Relaxed structures: CrRh2S4

In CrRh2S4, every Cr atom was replaced by Co or Cu. Each began in the structure of CrRh2S4, and the atoms and the lattice relaxed within its symmetry.

CrRh2S4 (Fd-3m), spin-polarized, relaxed in PBEsol (VASP):
{"group": "Fd-3m", "origin": 2, "cell": {"a": 9.758}, "sites": [["Cr", "8a", 0.125, 0.125, 0.125], ["Rh", "16d", 0, 0, 0.5], ["S", "32e", 0.0085, 0.0085, 0.7415]]}

CoRh2S4 (Fd-3m), relaxed in PBEsol (VASP):
{"group": "Fd-3m", "origin": 2, "cell": {"a": 9.516}, "sites": [["Co", "8a", 0.125, 0.125, 0.125], ["Rh", "16d", 0, 0, 0.5], ["S", "32e", 0.0024, 0.0024, 0.7476]]}

CuRh2S4 (Fd-3m), relaxed in PBEsol (VASP):
{"group": "Fd-3m", "origin": 2, "cell": {"a": 9.722}, "sites": [["Cu", "8a", 0.125, 0.125, 0.125], ["Rh", "16d", 0, 0, 0.5], ["S", "32e", 0.0091, 0.0091, 0.7409]]}
